Relaxed structures: SrCaHf2O6

Biaxial strain was applied to SrCaHf2O6 in the (001) plane. Positive strain is tensile. The atoms and the rest of the lattice relaxed, so that the only stress is the imposed one.

SrCaHf2O6 (I-42m), unstable to distortion according to a learned potential, relaxed in r2SCAN:
{"group": "I-42m", "cell": {"a": 5.674, "c": 8.251}, "sites": [["Ca", "2b", 0, 0, 0.5], ["Hf", "4d", 0, 0.5, 0.25], ["O", "4c", 0, 0.5, 0], ["O", "8i", 0.1844, 0.1844, 0.738], ["Sr", "2a", 0, 0, 0]]}

SrCaHf2O6 (I-42m), -1.2% biaxial strain in the (001) plane, relaxed in r2SCAN:
{"group": "I-42m", "cell": {"a": 5.606, "c": 8.3}, "sites": [["Ca", "2b", 0, 0, 0.5], ["Hf", "4d", 0, 0.5, 0.25], ["O", "4c", 0, 0.5, 0], ["O", "8i", 0.1812, 0.1812, 0.7371], ["Sr", "2a", 0, 0, 0]]}

SrCaHf2O6 (I-42m), -1.2% biaxial strain in the (001) plane, relaxed in LDA:
{"group": "I-42m", "cell": {"a": 5.518, "c": 8.213}, "sites": [["Ca", "2b", 0, 0, 0.5], ["Hf", "4d", 0, 0.5, 0.25], ["O", "4c", 0, 0.5, 0], ["O", "8i", 0.177, 0.177, 0.7359], ["Sr", "2a", 0, 0, 0]]}

SrCaHf2O6 (I-42m), -2.4% biaxial strain in the (001) plane, relaxed in r2SCAN:
{"group": "I-42m", "cell": {"a": 5.538, "c": 8.354}, "sites": [["Ca", "2b", 0, 0, 0.5], ["Hf", "4d", 0, 0.5, 0.25], ["O", "4c", 0, 0.5, 0], ["O", "8i", 0.1781, 0.1781, 0.7359], ["Sr", "2a", 0, 0, 0]]}

SrCaHf2O6 (I-42m), -2.4% biaxial strain in the (001) plane, relaxed in LDA:
{"group": "I-42m", "cell": {"a": 5.451, "c": 8.265}, "sites": [["Ca", "2b", 0, 0, 0.5], ["Hf", "4d", 0, 0.5, 0.25], ["O", "4c", 0, 0.5, 0], ["O", "8i", 0.1739, 0.1739, 0.7346], ["Sr", "2a", 0, 0, 0]]}

SrCaHf2O6 (I-42m), -3.6% biaxial strain in the (001) plane, relaxed in r2SCAN:
{"group": "I-42m", "cell": {"a": 5.469, "c": 8.413}, "sites": [["Ca", "2b", 0, 0, 0.5], ["Hf", "4d", 0, 0.5, 0.25], ["O", "4c", 0, 0.5, 0], ["O", "8i", 0.175, 0.175, 0.7345], ["Sr", "2a", 0, 0, 0]]}

SrCaHf2O6 (I-42m), -3.6% biaxial strain in the (001) plane, relaxed in LDA:
{"group": "I-42m", "cell": {"a": 5.384, "c": 8.322}, "sites": [["Ca", "2b", 0, 0, 0.5], ["Hf", "4d", 0, 0.5, 0.25], ["O", "4c", 0, 0.5, 0], ["O", "8i", 0.171, 0.171, 0.7329], ["Sr", "2a", 0, 0, 0]]}

SrCaHf2O6 (I-42m), -3.6% biaxial strain in the (001) plane, other dimensions held, relaxed in r2SCAN:
{"group": "I-42m", "cell": {"a": 5.469, "c": 8.251}, "sites": [["Ca", "2b", 0, 0, 0.5], ["Hf", "4d", 0, 0.5, 0.25], ["O", "4c", 0, 0.5, 0], ["O", "8i", 0.1751, 0.1751, 0.7355], ["Sr", "2a", 0, 0, 0]]}

SrCaHf2O6 (I-42m), -3.6% biaxial strain in the (001) plane, other dimensions held, relaxed in LDA:
{"group": "I-42m", "cell": {"a": 5.384, "c": 8.165}, "sites": [["Ca", "2b", 0, 0, 0.5], ["Hf", "4d", 0, 0.5, 0.25], ["O", "4c", 0, 0.5, 0], ["O", "8i", 0.1711, 0.1711, 0.7343], ["Sr", "2a", 0, 0, 0]]}
